CuI2Br (P21/m)

The starting structure is a calculated one from the Alexandria database (agm003620779).

Structure relaxed by r2SCAN in our DFT code. Also run on that structure: the hybrid HSE06 (our DFT code). Relaxed separately: PBEsol (our DFT code) and the machine-learned potential PET-MAD-S 1.6.

Computing times, on virtual CPUs of a shared AMD EPYC server
Method | k-points | One run
r2SCAN (our DFT code) | 7×2×5 | 84 s on 1 CPU
r2SCAN (VASP) | 7×2×5 | not given
PBEsol (our DFT code) | 7×2×5 | 48 s on 1 CPU
r2SCAN+D3(BJ)-ATM (our DFT code) | 7×2×5 | 41 s on 1 CPU
v2-sregTM (VASP) | 7×2×5 | not given
HSE06 (our DFT code) | 5×2×4 | 70 s on 2 CPUs
HSE06 (VASP) | 5×2×4 | not given
PET-MAD-S 1.6 | n/a | under 1 s on 1 CPU
One run is the wall time to compute the 8-atom cell from scratch, at fixed geometry with those k-points, plus any analysis of its bands, orbitals and charges, which differs between methods. Semilocal runs correct the energies, forces and stresses of HSE06 (our DFT code) and HSE06 (VASP) for a coarse k-mesh, and a single run's time leaves them out.

Spin-orbit coupling is left out of the properties listed below, though the crystal holds I. The formation energy's elemental references include the Br2 molecule and the I2 molecule. The HSE06 k-mesh is coarse, which can put its gap about 0.1 eV off.

The crystal is monoclinic (P21/m). Its primitive cell in extended XYZ format, in Å:
8
Lattice="4.1131 0 0.2485 0 12.1384 0 -1.5544 0 5.1573" pbc="T T T"
Cu 3.65 9.104 0.751
Cu -1.091 3.035 4.655
Br 1.484 9.104 2.005
Br 1.075 3.035 3.401
I 0.37 0.956 0.972
I 2.188 11.182 4.434
I 2.188 7.025 4.434
I 0.37 5.113 0.972

Cu has 2 Br at 2.46 to 2.50 and 2 I at 2.55 Å.

Property | r2SCAN | HSE06 | PBEsol | PET-MAD-S 1.6
Band gap (eV) | 0.63 | 1.49 | 0.54 | n/a
Formation energy (eV/atom) | −0.359 | n/a | −0.355 | −0.376
Volume per atom (Å³) | 32.77 | n/a | 30.94 | 32.09
Bulk modulus (GPa) | n/a | n/a | 17 | 18
Harmonic-mean electron mass (m_e) | 1.762 | 1.783 | 1.826 | n/a
Harmonic-mean hole mass (m_e) | 1.37 | 1.32 | 1.22 | n/a
Shear modulus (GPa) | n/a | n/a | 10 | 9

In r2SCAN the gap is indirect; the valence edge is mainly Cu d and I p; the conduction edge is mainly I p.

At 0 K, PBEsol finds no imaginary vibration at the zone centre.